Relaxed structures: Cd2PCl

A second layer was laid on a sheet of Cd2PCl, in different stackings. The atoms and the in-plane lattice relaxed, and the threefold axis kept the layers from sliding.

A sheet of Cd2PCl, relaxed in PBE+D3(BJ) (VASP):
4
Lattice="4.3039 0 0 -2.152 3.7273 0 0 0 16.9279" pbc="T T F"
Cd 2.152 1.242 6.584
P 0 0 6.715
Cd 0 0 9.19
Cl 2.152 1.242 10.382

A sheet of Cd2PCl, two layers, parallel, Cd over Cd, relaxed in PBE+D3(BJ) (VASP):
8
Lattice="4.3024 0 0 -2.1512 3.726 0 0 0 23.5829" pbc="T T F"
Cd 0 0 6.524
P 0 2.484 6.647
Cd 0 2.484 9.117
Cl 0 0 10.317
Cd 0 2.484 13.257
P 2.151 1.242 13.408
Cd 2.151 1.242 15.88
Cl 0 2.484 17.073

A sheet of Cd2PCl, two layers, parallel, Cd over a hollow, relaxed in PBE+D3(BJ) (VASP):
8
Lattice="4.2996 0 0 -2.1498 3.7236 0 0 0 24.2829" pbc="T T F"
Cd 0 0 6.633
P 0 2.482 6.758
Cd 0 2.482 9.228
Cl 0 0 10.429
Cd 2.15 1.241 13.821
P 0 0 14.005
Cd 0 0 16.478
Cl 2.15 1.241 17.672

A sheet of Cd2PCl, two layers, turned 180°, Cd over Cd, relaxed in PBE+D3(BJ) (VASP):
8
Lattice="4.2988 0 0 -2.1494 3.7229 0 0 0 24.2829" pbc="T T F"
Cd 0 0 6.612
P 0 2.482 6.739
Cd 0 2.482 9.208
Cl 0 0 10.414
Cd 0 2.482 13.845
P 0 0 14.021
Cd 0 0 16.494
Cl 0 2.482 17.69

A sheet of Cd2PCl, two layers, turned 180°, Cd over Cl, relaxed in PBE+D3(BJ) (VASP):
8
Lattice="4.3066 0 0 -2.1533 3.7296 0 0 0 24.2829" pbc="T T F"
Cd 0 0 6.785
P 0 2.486 6.915
Cd 0 2.486 9.386
Cl 0 0 10.573
Cd 0 0 13.661
P 2.153 1.243 13.86
Cd 2.153 1.243 16.327
Cl 0 0 17.517
